Relaxed structures: TbVO4

In TbVO4, a fraction x of the Tb atoms was replaced by Bi. Every composition used one cell of 12 atoms with 2 of these sites, and the atoms and the lattice relaxed.

TbVO4 (I41/amd), spin-polarized, relaxed in PBE (VASP):
{"group": "I4_1/amd", "origin": 2, "cell": {"a": 7.246, "c": 6.345}, "sites": [["O", "16h", 0, 0.0668, 0.2015], ["Tb", "4a", 0, 0.25, 0.875], ["V", "4b", 0, 0.25, 0.375]]}
